Relaxed structures: HgZnTe2

In HgZnTe2, every Zn atom was replaced by Mg or Cd. Each began in the structure of HgZnTe2, and the atoms and the lattice relaxed within its symmetry.

HgZnTe2 (R3m), relaxed in r2SCAN+D3(BJ)-ATM+SOC (our DFT code):
{"group": "R3m", "cell": {"a": 4.451, "c": 21.891}, "sites": [["Hg", "3a", 0, 0, 0.252], ["Te", "3a", 0, 0, 0.3797], ["Te", "3a", 0, 0, 0.8693], ["Zn", "3a", 0, 0, 0.749]]}

HgMgTe2 (R3m), relaxed in r2SCAN+D3(BJ)-ATM+SOC (our DFT code):
{"group": "R3m", "cell": {"a": 4.595, "c": 22.272}, "sites": [["Hg", "3a", 0, 0, 0.7498], ["Mg", "3a", 0, 0, 0.2516], ["Te", "3a", 0, 0, 0.126], ["Te", "3a", 0, 0, 0.6227]]}

HgCdTe2 (R3m), relaxed in LDA (VASP):
{"group": "R3m", "cell": {"a": 4.557, "c": 22.276}, "sites": [["Cd", "3a", 0, 0, 0.2503], ["Hg", "3a", 0, 0, 0.75], ["Te", "3a", 0, 0, 0.1252], ["Te", "3a", 0, 0, 0.6245]]}

HgCdTe2 (R3m), relaxed in r2SCAN+D3(BJ)-ATM+SOC (our DFT code):
{"group": "R3m", "cell": {"a": 4.616, "c": 22.558}, "sites": [["Cd", "3a", 0, 0, 0.7497], ["Hg", "3a", 0, 0, 0.2499], ["Te", "3a", 0, 0, 0.3752], ["Te", "3a", 0, 0, 0.8752]]}

HgCdTe2 (R3m), held on the lattice of HgZnTe2, relaxed in r2SCAN (our DFT code):
{"group": "R3m", "cell": {"a": 4.479, "c": 22.038}, "sites": [["Cd", "3a", 0, 0, 0.7499], ["Hg", "3a", 0, 0, 0.2504], ["Te", "3a", 0, 0, 0.3753], ["Te", "3a", 0, 0, 0.8745]]}

HgCdTe2 (R3m), held on the lattice of HgZnTe2, relaxed in PBEsol (our DFT code):
{"group": "R3m", "cell": {"a": 4.443, "c": 21.831}, "sites": [["Cd", "3a", 0, 0, 0.2502], ["Hg", "3a", 0, 0, 0.7497], ["Te", "3a", 0, 0, 0.1255], ["Te", "3a", 0, 0, 0.6246]]}

HgCdTe2 (R3m), held on the lattice of HgZnTe2, relaxed in LDA (VASP):
{"group": "R3m", "cell": {"a": 4.403, "c": 21.64}, "sites": [["Cd", "3a", 0, 0, 0.7498], ["Hg", "3a", 0, 0, 0.2504], ["Te", "3a", 0, 0, 0.3755], ["Te", "3a", 0, 0, 0.8743]]}

HgCdTe2 (R3m), held on the lattice of HgZnTe2, relaxed in r2SCAN+D3(BJ)-ATM+SOC (our DFT code):
{"group": "R3m", "cell": {"a": 4.451, "c": 21.892}, "sites": [["Cd", "3a", 0, 0, 0.2501], ["Hg", "3a", 0, 0, 0.7497], ["Te", "3a", 0, 0, 0.1253], ["Te", "3a", 0, 0, 0.6249]]}
